Relaxed structures: Zn2AlTe4

In Zn2AlTe4, one Zn atom in 8 was replaced by Mn or Ni. All runs used one cell of 28 atoms, in which the atoms and the lattice relaxed.

Zn2AlTe4 (P-42m), relaxed in r2SCAN (our DFT code):
{"group": "P-42m", "cell": {"a": 6.087, "c": 5.739}, "sites": [["Al", "1b", 0.5, 0.5, 0.5], ["Te", "4n", 0.238, 0.238, 0.2663], ["Zn", "2e", 0, 0.5, 0]]}

Zn2AlTe4 (P-42m), relaxed in PBEsol (our DFT code):
{"group": "P-42m", "cell": {"a": 5.992, "c": 5.668}, "sites": [["Al", "1b", 0.5, 0.5, 0.5], ["Te", "4n", 0.2314, 0.2314, 0.2707], ["Zn", "2e", 0, 0.5, 0]]}

Zn2AlTe4 (P-42m), relaxed in r2SCAN+rVV10 (our DFT code):
{"group": "P-42m", "cell": {"a": 6.04, "c": 5.698}, "sites": [["Al", "1b", 0.5, 0.5, 0.5], ["Te", "4n", 0.2355, 0.2355, 0.268], ["Zn", "2e", 0, 0.5, 0]]}

Zn2AlTe4 (P-42m), relaxed in LDA (CP2K):
{"group": "P-42m", "cell": {"a": 5.955, "c": 5.644}, "sites": [["Al", "1b", 0.5, 0.5, 0.5], ["Te", "4n", 0.2319, 0.2319, 0.2708], ["Zn", "2e", 0, 0.5, 0]]}

Mn substituting for Zn in Zn2AlTe4 (P-42m), 1 in 8, spin-polarized, relaxed in r2SCAN (our DFT code):
{"group": "I222", "cell": {"a": 11.524, "b": 11.972, "c": 12.432}, "sites": [["Al", "8k", 0.2481, 0.4974, 0.7533], ["Mn", "2a", 0, 0, 0], ["Te", "8k", 0.129, 0.1293, 0.8733], ["Te", "8k", 0.1324, 0.3683, 0.1194], ["Te", "8k", 0.1345, 0.3693, 0.6186], ["Te", "8k", 0.1349, 0.1339, 0.3825], ["Zn", "2b", 0, 0.5, 0.5], ["Zn", "2c", 0, 0, 0.5], ["Zn", "2d", 0, 0.5, 0], ["Zn", "8k", 0.0026, 0.2543, 0.2545]]}

Mn substituting for Zn in Zn2AlTe4 (P-42m), 1 in 8, spin-polarized, relaxed in PBEsol (our DFT code):
{"group": "I222", "cell": {"a": 11.403, "b": 11.764, "c": 12.176}, "sites": [["Al", "8k", 0.248, 0.4954, 0.7539], ["Mn", "2a", 0, 0, 0], ["Te", "8k", 0.1253, 0.1272, 0.8774], ["Te", "8k", 0.1353, 0.365, 0.1165], ["Te", "8k", 0.1372, 0.3648, 0.6147], ["Te", "8k", 0.1383, 0.1383, 0.3876], ["Zn", "2b", 0, 0.5, 0.5], ["Zn", "2c", 0, 0, 0.5], ["Zn", "2d", 0, 0.5, 0], ["Zn", "8k", 0.0042, 0.2548, 0.2556]]}

Mn substituting for Zn in Zn2AlTe4 (P-42m), 1 in 8, spin-polarized, relaxed in r2SCAN+rVV10 (our DFT code):
{"group": "I222", "cell": {"a": 11.443, "b": 11.864, "c": 12.341}, "sites": [["Al", "8k", 0.2483, 0.4976, 0.7532], ["Mn", "2a", 0, 0, 0], ["Te", "8k", 0.1302, 0.1309, 0.875], ["Te", "8k", 0.1333, 0.367, 0.1182], ["Te", "8k", 0.1355, 0.368, 0.6173], ["Te", "8k", 0.1356, 0.135, 0.3837], ["Zn", "2b", 0, 0.5, 0.5], ["Zn", "2c", 0, 0, 0.5], ["Zn", "2d", 0, 0.5, 0], ["Zn", "8k", 0.0024, 0.2542, 0.2544]]}

Mn substituting for Zn in Zn2AlTe4 (P-42m), 1 in 8, spin-polarized, relaxed in LDA (CP2K):
{"group": "I222", "cell": {"a": 11.348, "b": 11.724, "c": 12.07}, "sites": [["Al", "8k", 0.2483, 0.4965, 0.7531], ["Mn", "2a", 0, 0, 0], ["Te", "8k", 0.128, 0.1292, 0.8785], ["Te", "8k", 0.1354, 0.3653, 0.1164], ["Te", "8k", 0.1369, 0.3653, 0.6151], ["Te", "8k", 0.1376, 0.1373, 0.3865], ["Zn", "2b", 0, 0.5, 0.5], ["Zn", "2c", 0, 0, 0.5], ["Zn", "2d", 0, 0.5, 0], ["Zn", "8k", 0.0033, 0.2541, 0.2544]]}

Ni substituting for Zn in Zn2AlTe4 (P-42m), 1 in 8, relaxed in r2SCAN (our DFT code):
{"group": "I222", "cell": {"a": 11.461, "b": 11.829, "c": 12.44}, "sites": [["Al", "8k", 0.2483, 0.4934, 0.7552], ["Ni", "2a", 0, 0, 0], ["Te", "8k", 0.1148, 0.115, 0.8742], ["Te", "8k", 0.1328, 0.3672, 0.1207], ["Te", "8k", 0.1357, 0.3669, 0.618], ["Te", "8k", 0.1394, 0.1383, 0.3876], ["Zn", "2b", 0, 0.5, 0.5], ["Zn", "2c", 0, 0, 0.5], ["Zn", "2d", 0, 0.5, 0], ["Zn", "8k", 0.0047, 0.2521, 0.2568]]}

Ni substituting for Zn in Zn2AlTe4 (P-42m), 1 in 8, relaxed in PBEsol (our DFT code):
{"group": "I222", "cell": {"a": 11.29, "b": 11.6, "c": 12.302}, "sites": [["Al", "8k", 0.2485, 0.4942, 0.7548], ["Ni", "2a", 0, 0, 0], ["Te", "8k", 0.1179, 0.1193, 0.8777], ["Te", "8k", 0.1345, 0.3636, 0.1178], ["Te", "8k", 0.1383, 0.3638, 0.6147], ["Te", "8k", 0.1419, 0.1418, 0.3901], ["Zn", "2b", 0, 0.5, 0.5], ["Zn", "2c", 0, 0, 0.5], ["Zn", "2d", 0, 0.5, 0], ["Zn", "8k", 0.0034, 0.2518, 0.2564]]}

Ni substituting for Zn in Zn2AlTe4 (P-42m), 1 in 8, relaxed in r2SCAN+rVV10 (our DFT code):
{"group": "I222", "cell": {"a": 11.369, "b": 11.703, "c": 12.378}, "sites": [["Al", "8k", 0.2485, 0.4941, 0.755], ["Ni", "2a", 0, 0, 0], ["Te", "8k", 0.1167, 0.1173, 0.8759], ["Te", "8k", 0.1331, 0.3657, 0.1197], ["Te", "8k", 0.1368, 0.3659, 0.6168], ["Te", "8k", 0.1404, 0.1396, 0.3884], ["Zn", "2b", 0, 0.5, 0.5], ["Zn", "2c", 0, 0, 0.5], ["Zn", "2d", 0, 0.5, 0], ["Zn", "8k", 0.0038, 0.2518, 0.2566]]}

Ni substituting for Zn in Zn2AlTe4 (P-42m), 1 in 8, relaxed in LDA (CP2K):
{"group": "I222", "cell": {"a": 11.251, "b": 11.591, "c": 12.15}, "sites": [["Al", "8k", 0.2483, 0.4954, 0.7537], ["Ni", "2a", 0, 0, 0], ["Te", "8k", 0.1198, 0.1209, 0.8791], ["Te", "8k", 0.1349, 0.3641, 0.1173], ["Te", "8k", 0.1383, 0.3642, 0.6145], ["Te", "8k", 0.1406, 0.1403, 0.3884], ["Zn", "2b", 0, 0.5, 0.5], ["Zn", "2c", 0, 0, 0.5], ["Zn", "2d", 0, 0.5, 0], ["Zn", "8k", 0.0024, 0.2522, 0.2552]]}
